Sc3FeN (Pm-3m)

Sc3FeN was modelled from Sc3InN (Pm-3m) by replacing In by Fe.

We optimised the atoms and lattice with plane-wave r2SCAN in our DFT code, keeping the symmetry. We then ran all-electron LDA+SOC (Elk) on the result. For comparison we relaxed it with PBEsol (our DFT code).

Computing times, on virtual CPUs of a shared AMD EPYC server
Method | k-points | One run
r2SCAN (our DFT code) | 8×8×8 | 32 s on 1 CPU
r2SCAN (VASP) | 8×8×8 | not given
PBEsol (our DFT code) | 8×8×8 | 19 s on 1 CPU
LDA+SOC (Elk) | 8×8×8 | not given
r2SCAN+SOC (VASP) | 8×8×8 | not given
MN15-L (VASP) | 8×8×8 | not given
MS2 (VASP) | 8×8×8 | not given
PBEsol+DMFT (w2dynamics) | 16×16×16 | not given
One run is the wall time to compute the 5-atom cell from scratch, at fixed geometry with those k-points, plus any analysis of its bands, orbitals and charges, which differs between methods. DMFT's k-points and times are for primitive cells, which can have fewer atoms, and one run covers its bands and all the iterations of its loop.

A machine-learned potential finds that this structure, once disturbed, distorts and gains at least 61 meV per atom. r2SCAN tends to overstate a metal's moments. Bulk Sc3FeN was computed with parallel spins. At its relaxed geometry under PBEsol, the lower of two antiparallel starts ends about 80 meV per magnetic atom higher, and no other order was tried. That test may not hold for r2SCAN, which finds much larger moments.

{"space_group": "Pm-3m (No. 221)", "abc_angstrom": [4.385, 4.385, 4.385], "angles": [90, 90, 90], "sites": [["N", "1b", 0.5, 0.5, 0.5], ["Sc", "3c", 0, 0.5, 0.5], ["Fe", "1a", 0, 0, 0]]}

Property | Method and value
Formation energy (eV/atom) | r2SCAN gives −0.788, PBEsol gives −0.710
Spin moment per atom (μB) | r2SCAN gives 0.16, PBEsol gives 0.14, LDA+SOC gives 0.18
Volume per atom (Å³) | r2SCAN gives 16.86, PBEsol gives 16.08
Bulk modulus (GPa) | r2SCAN gives 110, PBEsol gives 111

It has no band gap in r2SCAN, and the states at the Fermi level are mainly Sc d and Fe d. The hybrid HSE06 in our DFT code has no result, as its electronic state failed the program's own checks. The hybrid HSE06 in the program VASP has no result, as it failed a test of convergence. Dynamical mean-field theory (PBEsol+DMFT in w2dynamics; U = 7.2 eV and J = 0.82 eV on Fe d; a static U of 6 eV on N p) describes the paramagnet at 600 K. Such results depend on U and J, and some true Mott insulators stay metals. The paramagnet is a metal whose quasiparticles are damped, so its mass enhancement is rough. It has a mass enhancement of 3.0 and unscreened d moments of up to 1.8 μB.

At 0 K, PBEsol finds no imaginary vibration at the zone centre, though the machine-learned potential PET-OMat-S finds it unstable, with imaginary vibration at the zone centre (down to 56i cm⁻¹).